Relaxed structures: MoN

Biaxial strain was applied to MoN in the (0001) plane. Positive strain is tensile. The atoms and the rest of the lattice relaxed, so that the only stress is the imposed one.

MoN (P63/mmc), -1% biaxial strain in the (0001) plane, relaxed in PBEsol (VASP):
{"group": "P6_3/mmc", "cell": {"a": 2.804, "c": 5.675}, "sites": [["Mo", "2a", 0, 0, 0], ["N", "2d", "1/3", "2/3", 0.75]]}
